YRuAu (Imma)

YRuAu was modelled from YRuIr (Imma) by replacing Ir by Au.

VASP relaxed the cell in r2SCAN, with PBE PAW potentials (Y_sv, Ru_pv, Au), a 450 eV cutoff, Gaussian smearing of 0.1 eV. That geometry also served for HLE17 (VASP). A copy was also relaxed with PBEsol (VASP) and the machine-learned potential PET-OMat-S.

Computing times, on virtual CPUs of a shared Intel Xeon server
Method | k-points | One run
r2SCAN (VASP) | 10×10×10 | not given
r2SCAN (GPAW) | 10×10×10 | 7.4 min on 8 CPUs
PBEsol (VASP) | 10×10×10 | not given
HLE17 (VASP) | 10×10×10 | not given
SCAN (VASP) | 10×10×10 | not given
PET-OMat-S | n/a | under 1 s on 1 CPU
One run is the wall time to compute the 6-atom cell from scratch, at fixed geometry with those k-points, plus any analysis of its bands, orbitals and charges, which differs between methods.

HLE17 is the meta-GGA TPSS with its exchange raised by a quarter and its correlation halved, for band gaps. The density of states is a broadened average over interpolated bands, and can be 20% or more from the value at the Fermi level itself.

Formation energy (eV/atom): r2SCAN gives −0.465, PBEsol gives −0.426, PET-OMat-S gives −0.430
Volume per atom (Å³): r2SCAN gives 19.09, PBEsol gives 18.55, PET-OMat-S gives 19.33
Bulk modulus (GPa): PET-OMat-S gives 130
Density of states at E_F (states/eV per atom): r2SCAN gives 0.73, PBEsol gives 0.81, HLE17 gives 0.91

It has no band gap in r2SCAN.

At 0 K, PET-OMat-S finds no imaginary vibration in a supercell of 48 atoms.

The crystal is orthorhombic (Imma). Its primitive cell in POSCAR format:
YRuAu
1.0
2.6029 -2.7804 3.9573
-2.6029 2.7804 3.9573
-2.6029 -2.7804 -3.9573
Y Ru Au
2 2 2
Direct
0.3655 0.6155 0.75
0.6345 0.3845 0.25
0 0.5 0
0 0 0.5
0.5 0 0.5
0 0 0